Trigonal In4LiI5 from first principles

This crystal was derived from Na4LiI5 (R-3m) by replacing Na by Ag, then replacing Ag by In.

The DFT code relaxed the cell in r2SCAN, with the DFT code's soft PAW datasets, plane waves to 500 eV, Gaussian smearing of 0.1 eV. A copy was also relaxed with the hybrid HSE06 and PBEsol.

Computing times, on virtual CPUs of a shared AMD EPYC server
Method | k-points | One run
r2SCAN | 8×8×8 | 1.8 min on 2 CPUs
PBEsol | 8×8×8 | 1.9 min on 1 CPU
r2SCAN+SOC | 8×8×8 | 64 s on 8 CPUs
HSE06 | 8×8×8 | 73 s on 16 CPUs
HISS+SOC | 4×4×4 | 2.5 min on 16 CPUs
One run is the wall time to compute the 10-atom cell from scratch, at fixed geometry with those k-points, plus any analysis of its bands, orbitals and charges, which differs between methods. Semilocal runs correct the energies, forces and stresses of HISS+SOC for a coarse k-mesh, and a single run's time leaves them out.

Spin-orbit coupling is left out of the properties listed below, though the crystal holds I. The formation energy's elemental references include the I2 molecule.

The crystal is trigonal (R-3m). Its primitive cell in extended XYZ format, in Å:
10
Lattice="4.7098 0 0 -2.3549 -4.0788 0 0 2.7192 -20.4633" pbc="T T T"
Li 0 0 0
In 2.355 -1.36 -8.087
In 0 0 -12.376
In 2.355 1.36 -16.668
In 0 -2.719 -3.796
I 2.355 1.36 -10.232
I 2.355 -1.36 -14.521
I 0 0 -5.943
I 2.355 -1.36 -1.605
I 0 0 -18.858

At 0 K, r2SCAN finds no imaginary vibration at the zone centre.

Property | Method and value
Band gap (eV) | r2SCAN gives 1.22, HSE06 gives 1.63, PBEsol gives 0.64
Formation energy (eV/atom) | r2SCAN gives −0.777, HSE06 gives −0.716, PBEsol gives −0.694
Volume per atom (Å³) | r2SCAN gives 39.31, HSE06 gives 40.01, PBEsol gives 36.64
Harmonic-mean electron mass (m_e) | r2SCAN gives 0.379, HSE06 gives 0.372, PBEsol gives 0.328
Harmonic-mean hole mass (m_e) | r2SCAN gives 0.31, HSE06 gives 0.31, PBEsol gives 0.26
Highest TO phonon at Γ (cm⁻¹) | r2SCAN gives 207, PBEsol gives 212

In r2SCAN the gap is indirect; the valence edge is mainly I p and In s; the conduction edge is mainly In p.